BaMn2O3 (Cmmm)

This crystal was modelled from SrMn2O3 (Cmmm; itself made from SrCu2O3 by substitution) by replacing Sr by Ba.

The geometry is from PBE (VASP, 520 eV cutoff) under symmetry constraints. Single-point runs followed with LDA+U (GPAW; U = 3.9 eV on Mn 3d). Values from the machine-learned potential CHGNet 0.3.0 follow a separate relaxation.

Computing times, on virtual CPUs of a shared server
Method | k-points | One run
PBE (VASP) | 10×10×11 | not given
LDA+U (GPAW) | 10×10×11 | 5.5 min on 8 CPUs
CHGNet 0.3.0 | n/a | under 1 s on 1 CPU
One run is the wall time to compute the 6-atom cell from scratch, at fixed geometry with those k-points, plus any analysis of its bands, orbitals and charges, which differs between methods.

A machine-learned potential finds that this structure, once disturbed, distorts and gains at least 164 meV per atom. PBE often misses the gap of magnetic compounds like this one. The formation energy's elemental references include antiferromagnetic fcc Mn. The density of states is a broadened average over interpolated bands, and can be 20% or more from the value at the Fermi level itself. Bulk BaMn2O3 was computed with parallel spins. At its relaxed geometry under PBE, one antiparallel start ends about 110 meV per magnetic atom higher, and no other order was tried.

data_BaMn2O3
_symmetry_space_group_name_H-M 'Cmmm'
_symmetry_Int_Tables_number 65
_cell_length_a 4.026
_cell_length_b 11.906
_cell_length_c 3.995
_cell_angle_alpha 90
_cell_angle_beta 90
_cell_angle_gamma 90
loop_
_atom_site_label
_atom_site_fract_x
_atom_site_fract_y
_atom_site_fract_z
O1 0 0.1735 0
O2 0 0.5 0
Mn1 0 0.337 0
Ba1 0 0 0.5

Formation energy (eV/atom): PBE gives −1.779
Spin moment per atom (μB): PBE gives 1.24, LDA+U gives 1.45
Volume per atom (Å³): PBE gives 15.96, CHGNet 0.3.0 gives 16.97
Density of states at E_F (states/eV per atom): PBE gives 0.34, LDA+U gives 0.32

It has no band gap in PBE, and the states at the Fermi level are mainly Mn d. The force field rigid-ion Morse has no result, as it relaxes the parent to another structure.

A sample of this composition has been made, with a cell that fits Immm (Valldor et al., 2011).

At 0 K, CHGNet 0.3.0 finds it unstable, with imaginary vibration at the zone centre (down to 89i cm⁻¹).